Crystal record: Zr3Ru3Si2Ge (P-62c)

This crystal was modelled from ZrRuSi (P-62m) by replacing 33.3% of the Si by Ge in an ordered pattern, then rearranging the Ge and Si atoms into a pattern of space group P-62c.

Structure relaxed by r2SCAN in our DFT code. Also run on that structure: the hybrid HSE06 (our DFT code). Relaxed separately: PBEsol (our DFT code).

Computing times, on virtual CPUs of a shared AMD EPYC server
Method | k-points | One run
r2SCAN (our DFT code) | 5×5×4 | 85 s on 1 CPU
r2SCAN (VASP) | 5×5×4 | not given
PBEsol (our DFT code) | 5×5×4 | 48 s on 1 CPU
r2SCAN (our DFT code, second run) | 5×5×4 | 56 s on 1 CPU
HSE06 (our DFT code) | 5×5×4 | 64 s on 8 CPUs
HSE03 (our DFT code) | 5×5×4 | 80 s on 8 CPUs
One run is the wall time to compute the 18-atom cell from scratch, at fixed geometry with those k-points, plus any analysis of its bands, orbitals and charges, which differs between methods.

A machine-learned potential finds that this structure, once disturbed, distorts and gains at least 7 meV per atom. HSE06 tends to make a metal's bands too wide and its moments too large, so a GGA is often nearer to measurement. The density of states is a broadened average over interpolated bands, and can be 20% or more from the value at the Fermi level itself. The k-mesh alone can make changes of about 3% in the density of states, so its trend here is hardly resolved.

Method | Formation energy (eV/atom) | Volume per atom (Å³) | Density of states within 0.4 eV of E_F (states/eV per atom)
r2SCAN | −0.962 | 16.06 | 0.45
HSE06 | n/a | n/a | 0.35
PBEsol | −0.948 | 15.76 | 0.50

It has no band gap in r2SCAN, and the states at the Fermi level are mainly Ru d and Zr d. It has none in HSE06 or HSE03 either.

At 0 K, PBEsol finds it unstable, with imaginary vibration at the zone centre (down to 87i cm⁻¹).

The crystal is hexagonal (P-62c). Its primitive cell in extended XYZ format, in Å:
18
Lattice="6.7344 0 0 -3.3672 5.8321 0 0 0 7.3584" pbc="T T T"
Si 0 0 0
Si 0 0 3.679
Si 3.367 1.944 5.519
Si 0 3.888 1.84
Ge 3.367 1.944 1.84
Ge 0 3.888 5.519
Zr -1.981 3.43 0
Zr -1.981 3.43 3.679
Zr 3.961 0 0
Zr 3.961 0 3.679
Zr 1.387 2.402 0
Zr 1.387 2.402 3.679
Ru -0.779 1.432 1.84
Ru 5.884 1.391 5.519
Ru -1.737 5.791 1.84
Ru 1.63 0.041 5.519
Ru 2.516 4.441 1.84
Ru 2.588 4.4 5.519